Relaxed structures: Ni5Ge3

A uniaxial stress strained Ni5Ge3 along [001]. Positive strain is tensile. The atoms and the rest of the lattice relaxed, so that the only stress is the imposed one.

Ni5Ge3 (C2/c), relaxed in PBEsol (VASP):
{"group": "C2/c", "cell": {"a": 10.693, "b": 6.656, "c": 6.286, "beta": 120.91}, "sites": [["Ge", "4e", 0, 0.1063, 0.25], ["Ge", "8f", 0.1493, 0.4347, 0.0474], ["Ni", "4d", 0.25, 0.25, 0.5], ["Ni", "8f", 0.0745, 0.2541, 0.6488], ["Ni", "8f", 0.1734, 0.0864, 0.0856]]}

Ni5Ge3 (C2/c), relaxed in TPSS (VASP):
{"group": "C2/c", "cell": {"a": 10.721, "b": 6.688, "c": 6.308, "beta": 120.84}, "sites": [["Ge", "4e", 0, 0.1071, 0.25], ["Ge", "8f", 0.1484, 0.4349, 0.0471], ["Ni", "4d", 0.25, 0.25, 0.5], ["Ni", "8f", 0.0759, 0.2514, 0.6518], ["Ni", "8f", 0.1732, 0.0864, 0.0859]]}

Ni5Ge3 (C2/c), relaxed in LDA (CP2K):
{"group": "C2/c", "cell": {"a": 10.582, "b": 6.575, "c": 6.223, "beta": 121.02}, "sites": [["Ge", "4e", 0, 0.1054, 0.25], ["Ge", "8f", 0.1495, 0.4347, 0.0472], ["Ni", "4d", 0.25, 0.25, 0.5], ["Ni", "8f", 0.0741, 0.2538, 0.6479], ["Ni", "8f", 0.1738, 0.0866, 0.0858]]}

Ni5Ge3 (C2/c), -2% uniaxial strain along [001], relaxed in PBEsol (VASP):
{"group": "C2/c", "cell": {"a": 10.711, "b": 6.686, "c": 6.16, "beta": 120.23}, "sites": [["Ge", "4e", 0, 0.1056, 0.25], ["Ge", "8f", 0.1484, 0.4341, 0.0493], ["Ni", "4d", 0.25, 0.25, 0.5], ["Ni", "8f", 0.0741, 0.2551, 0.6479], ["Ni", "8f", 0.1735, 0.0863, 0.0844]]}

Ni5Ge3 (C2/c), -1% uniaxial strain along [001], relaxed in PBEsol (VASP):
{"group": "C2/c", "cell": {"a": 10.702, "b": 6.67, "c": 6.223, "beta": 120.57}, "sites": [["Ge", "4e", 0, 0.1059, 0.25], ["Ge", "8f", 0.1488, 0.4344, 0.0484], ["Ni", "4d", 0.25, 0.25, 0.5], ["Ni", "8f", 0.0742, 0.2546, 0.6483], ["Ni", "8f", 0.1735, 0.0864, 0.085]]}

Ni5Ge3 (C2/c), +1% uniaxial strain along [001], relaxed in PBEsol (VASP):
{"group": "C2/c", "cell": {"a": 10.684, "b": 6.642, "c": 6.349, "beta": 121.24}, "sites": [["Ge", "4e", 0, 0.1067, 0.25], ["Ge", "8f", 0.1498, 0.4348, 0.0465], ["Ni", "4d", 0.25, 0.25, 0.5], ["Ni", "8f", 0.0748, 0.2539, 0.6494], ["Ni", "8f", 0.1731, 0.0862, 0.0863]]}

Ni5Ge3 (C2/c), +2% uniaxial strain along [001], relaxed in PBEsol (VASP):
{"group": "C2/c", "cell": {"a": 10.675, "b": 6.629, "c": 6.411, "beta": 121.54}, "sites": [["Ge", "4e", 0, 0.1072, 0.25], ["Ge", "8f", 0.1505, 0.4349, 0.0456], ["Ni", "4d", 0.25, 0.25, 0.5], ["Ni", "8f", 0.0753, 0.2541, 0.6504], ["Ni", "8f", 0.1726, 0.0859, 0.087]]}

Ni5Ge3 (C2/c), +2% uniaxial strain along [001], relaxed in TPSS (VASP):
{"group": "C2/c", "cell": {"a": 10.703, "b": 6.662, "c": 6.434, "beta": 121.48}, "sites": [["Ge", "4e", 0, 0.1082, 0.25], ["Ge", "8f", 0.1496, 0.4351, 0.0455], ["Ni", "4d", 0.25, 0.25, 0.5], ["Ni", "8f", 0.0769, 0.2514, 0.6537], ["Ni", "8f", 0.1722, 0.0859, 0.087]]}

Ni5Ge3 (C2/c), +2% uniaxial strain along [001], relaxed in LDA (CP2K):
{"group": "C2/c", "cell": {"a": 10.566, "b": 6.546, "c": 6.348, "beta": 121.64}, "sites": [["Ge", "4e", 0, 0.1059, 0.25], ["Ge", "8f", 0.1504, 0.435, 0.0453], ["Ni", "4d", 0.25, 0.25, 0.5], ["Ni", "8f", 0.0748, 0.2534, 0.6493], ["Ni", "8f", 0.1733, 0.0862, 0.0874]]}

Ni5Ge3 (C2/c), +2% uniaxial strain along [001], other dimensions held, relaxed in PBEsol (VASP):
{"group": "C2/c", "cell": {"a": 10.75, "b": 6.656, "c": 6.411, "beta": 121.42}, "sites": [["Ge", "4e", 0, 0.1059, 0.25], ["Ge", "8f", 0.1506, 0.4347, 0.0459], ["Ni", "4d", 0.25, 0.25, 0.5], ["Ni", "8f", 0.0744, 0.2545, 0.6486], ["Ni", "8f", 0.1732, 0.0861, 0.087]]}
